Relaxed structures: TlGaSSe

A uniaxial stress strained TlGaSSe along [100]. Positive strain is tensile. Indices refer to the conventional cell of the ordered crystal (C2/m). The atoms and the rest of the lattice relaxed, so that the only stress is the imposed one.

TlGaSSe (C2/m), relaxed in SCAN+rVV10 (VASP):
{"group": "C2/m", "cell": {"a": 10.633, "b": 3.897, "c": 10.152, "beta": 108.67}, "sites": [["Ga", "4i", 0.1138, 0, 0.9833], ["S", "4i", 0.1607, 0.5, 0.8675], ["Se", "4i", 0.1787, 0.5, 0.3102], ["Tl", "4i", 0.097, 0, 0.4388]]}

TlGaSSe (C2/m), -3% uniaxial strain along [100], relaxed in r2SCAN+rVV10 (our DFT code):
{"group": "C2/m", "cell": {"a": 10.407, "b": 3.907, "c": 10.382, "beta": 108.13}, "sites": [["Ga", "4i", 0.1137, 0, 0.9815], ["S", "4i", 0.1615, 0.5, 0.8691], ["Se", "4i", 0.182, 0.5, 0.311], ["Tl", "4i", 0.0954, 0, 0.4344]]}

TlGaSSe (C2/m), -3% uniaxial strain along [100], relaxed in rVV10 (our DFT code):
{"group": "C2/m", "cell": {"a": 10.607, "b": 4.018, "c": 10.35, "beta": 107.99}, "sites": [["Ga", "4i", 0.1145, 0, 0.9825], ["S", "4i", 0.1607, 0.5, 0.8668], ["Se", "4i", 0.183, 0.5, 0.3051], ["Tl", "4i", 0.096, 0, 0.4313]]}

TlGaSSe (C2/m), -3% uniaxial strain along [100], relaxed in SCAN+rVV10 (VASP):
{"group": "C2/m", "cell": {"a": 10.311, "b": 3.898, "c": 10.577, "beta": 107.23}, "sites": [["Ga", "4i", 0.1138, 0, 0.9816], ["S", "4i", 0.1632, 0.5, 0.8712], ["Se", "4i", 0.1828, 0.5, 0.314], ["Tl", "4i", 0.095, 0, 0.4339]]}

TlGaSSe (C2/m), -1.5% uniaxial strain along [100], relaxed in r2SCAN+rVV10 (our DFT code):
{"group": "C2/m", "cell": {"a": 10.568, "b": 3.905, "c": 10.164, "beta": 108.81}, "sites": [["Ga", "4i", 0.1138, 0, 0.9826], ["S", "4i", 0.1603, 0.5, 0.8671], ["Se", "4i", 0.1798, 0.5, 0.3087], ["Tl", "4i", 0.0964, 0, 0.4367]]}

TlGaSSe (C2/m), -1.5% uniaxial strain along [100], relaxed in rVV10 (our DFT code):
{"group": "C2/m", "cell": {"a": 10.771, "b": 4.013, "c": 10.173, "beta": 108.69}, "sites": [["Ga", "4i", 0.1147, 0, 0.9836], ["S", "4i", 0.1594, 0.5, 0.865], ["Se", "4i", 0.1808, 0.5, 0.3032], ["Tl", "4i", 0.0968, 0, 0.4337]]}

TlGaSSe (C2/m), -1.5% uniaxial strain along [100], relaxed in SCAN+rVV10 (VASP):
{"group": "C2/m", "cell": {"a": 10.47, "b": 3.903, "c": 10.274, "beta": 108.01}, "sites": [["Ga", "4i", 0.1132, 0, 0.9809], ["S", "4i", 0.1624, 0.5, 0.868], ["Se", "4i", 0.18, 0.5, 0.311], ["Tl", "4i", 0.097, 0, 0.4376]]}

TlGaSSe (C2/m), +1.5% uniaxial strain along [100], relaxed in r2SCAN+rVV10 (our DFT code):
{"group": "C2/m", "cell": {"a": 10.889, "b": 3.897, "c": 9.806, "beta": 110.0}, "sites": [["Ga", "4i", 0.1144, 0, 0.9848], ["S", "4i", 0.1582, 0.5, 0.8634], ["Se", "4i", 0.1751, 0.5, 0.3043], ["Tl", "4i", 0.0986, 0, 0.4425]]}

TlGaSSe (C2/m), +1.5% uniaxial strain along [100], relaxed in rVV10 (our DFT code):
{"group": "C2/m", "cell": {"a": 11.099, "b": 4.0, "c": 9.873, "beta": 109.94}, "sites": [["Ga", "4i", 0.1154, 0, 0.9858], ["S", "4i", 0.1572, 0.5, 0.8614], ["Se", "4i", 0.1761, 0.5, 0.2995], ["Tl", "4i", 0.0988, 0, 0.4396]]}

TlGaSSe (C2/m), +1.5% uniaxial strain along [100], relaxed in SCAN+rVV10 (VASP):
{"group": "C2/m", "cell": {"a": 10.789, "b": 3.9, "c": 9.97, "beta": 109.17}, "sites": [["Ga", "4i", 0.1145, 0, 0.9841], ["S", "4i", 0.1597, 0.5, 0.8658], ["Se", "4i", 0.1758, 0.5, 0.3081], ["Tl", "4i", 0.0991, 0, 0.4434]]}

TlGaSSe (C2/m), +3% uniaxial strain along [100], relaxed in r2SCAN+rVV10 (our DFT code):
{"group": "C2/m", "cell": {"a": 11.05, "b": 3.892, "c": 9.657, "beta": 110.51}, "sites": [["Ga", "4i", 0.1148, 0, 0.9859], ["S", "4i", 0.1573, 0.5, 0.8617], ["Se", "4i", 0.1727, 0.5, 0.3024], ["Tl", "4i", 0.0999, 0, 0.4463]]}

TlGaSSe (C2/m), +3% uniaxial strain along [100], relaxed in rVV10 (our DFT code):
{"group": "C2/m", "cell": {"a": 11.263, "b": 3.993, "c": 9.74, "beta": 110.49}, "sites": [["Ga", "4i", 0.116, 0, 0.987], ["S", "4i", 0.1561, 0.5, 0.8597], ["Se", "4i", 0.1735, 0.5, 0.2975], ["Tl", "4i", 0.1001, 0, 0.4434]]}

TlGaSSe (C2/m), +3% uniaxial strain along [100], relaxed in SCAN+rVV10 (VASP):
{"group": "C2/m", "cell": {"a": 10.949, "b": 3.896, "c": 9.794, "beta": 109.87}, "sites": [["Ga", "4i", 0.1144, 0, 0.9841], ["S", "4i", 0.1585, 0.5, 0.863], ["Se", "4i", 0.1733, 0.5, 0.3059], ["Tl", "4i", 0.1001, 0, 0.4464]]}

TlGaSSe (C2/m), +3% uniaxial strain along [100], other dimensions held, relaxed in r2SCAN+rVV10 (our DFT code):
{"group": "C2/m", "cell": {"a": 11.05, "b": 3.902, "c": 10.008, "beta": 109.96}, "sites": [["Ga", "4i", 0.1146, 0, 0.9842], ["S", "4i", 0.1594, 0.5, 0.8662], ["Se", "4i", 0.1736, 0.5, 0.3087], ["Tl", "4i", 0.1006, 0, 0.4479]]}

TlGaSSe (C2/m), +3% uniaxial strain along [100], other dimensions held, relaxed in rVV10 (our DFT code):
{"group": "C2/m", "cell": {"a": 11.263, "b": 4.007, "c": 10.048, "beta": 109.88}, "sites": [["Ga", "4i", 0.1158, 0, 0.9853], ["S", "4i", 0.1583, 0.5, 0.864], ["Se", "4i", 0.1745, 0.5, 0.3032], ["Tl", "4i", 0.1008, 0, 0.4446]]}

TlGaSSe (C2/m), +3% uniaxial strain along [100], other dimensions held, relaxed in SCAN+rVV10 (VASP):
{"group": "C2/m", "cell": {"a": 10.949, "b": 3.897, "c": 10.191, "beta": 109.12}, "sites": [["Ga", "4i", 0.1151, 0, 0.9837], ["S", "4i", 0.1609, 0.5, 0.868], ["Se", "4i", 0.1752, 0.5, 0.3127], ["Tl", "4i", 0.1004, 0, 0.4473]]}
